Ga3Al5As4Sb4 (R3m)

The starting structure is that of AlSb (F-43m), with 1/2 of the Sb replaced by As and 3/8 of the Al replaced by Ga in one ordered arrangement.

How was it computed?
r2SCAN: meta-GGA DFT (our DFT code), gave the structure
HSE06: hybrid DFT (our DFT code), at the r2SCAN geometry

Computing times, on virtual CPUs of a shared AMD EPYC server
Method | k-points | One run
r2SCAN (our DFT code) | 6×6×6 | 1.9 min on 2 CPUs
r2SCAN+D3(BJ) (our DFT code) | 6×6×6 | 89 s on 2 CPUs
r2SCAN-L (VASP) | 6×6×6 | not given
HSE06 (our DFT code) | 4×4×4 | 92 s on 6 CPUs
PBE0 (our DFT code) | 4×4×4 | 91 s on 6 CPUs
One run is the wall time to compute the 16-atom cell from scratch, at fixed geometry with those k-points, plus any analysis of its bands, orbitals and charges, which differs between methods.

Spin-orbit coupling is left out of the properties listed below, though the crystal holds Sb. For the thermal conductivity, force constants were fitted to randomly displaced supercells, with k-meshes of their own, for the phonons' Boltzmann equation with three-phonon, four-phonon and isotope scattering. The crystal is perfect, ordered and at its 0 K volume, and conduction and scattering by electrons are left out. With r2SCAN or PBEsol, half of about 90 measured crystals came within a fifth and nine in ten within a factor of 2, not counting the softest and most anharmonic, for which no value is given. Where a gap was too narrow for Born charges, long-range dipole forces are left out, which in tests changed a value by up to about 10%. A random alloy can conduct several times less than an ordered one, and tens of times less if its masses differ widely. A learned potential lacks long-range dipole forces, and is typically 10 to 25% from DFT.

What does the calculation predict?
Property | Method and value
Band gap (eV) | r2SCAN gives 0.17, HSE06 gives 0.56
Formation energy (eV/atom) | r2SCAN gives −0.356
Volume per atom (Å³) | r2SCAN gives 26.02
Mean lattice thermal conductivity at 300 K (W/(m K)) | r2SCAN gives 22.9

The r2SCAN gap is so narrow that the bands may be crossed or inverted. PBE0 typically makes a semiconductor's gap 0.5 eV too wide. The hybrid PBE0 in our DFT code disagrees on the band gap, giving 1.20 eV. PBEsol in our DFT code disagrees on the formation energy, giving −0.207 eV/atom.

What is known of its stability?
At 0 K, r2SCAN finds no imaginary vibration at the zone centre.

Where are the atoms?
The crystal is trigonal, R3m (No. 160, hexagonal axes), with a = 4.190 Å, c = 82.143 Å. Its sites are Al 3a (0, 0, 0.0005), 3a (0, 0, 0.6281), 3a (0, 0, 0.8733), 3a (0, 0, 0.4956), 3a (0, 0, 0.3782); Ga 3a (0, 0, 0.2507), 3a (0, 0, 0.1232), 3a (0, 0, 0.7507); As 3a (0, 0, 0.6581), 3a (0, 0, 0.1533), 3a (0, 0, 0.7806), 3a (0, 0, 0.4082); Sb 3a (0, 0, 0.2828), 3a (0, 0, 0.9058), 3a (0, 0, 0.5280), 3a (0, 0, 0.0329).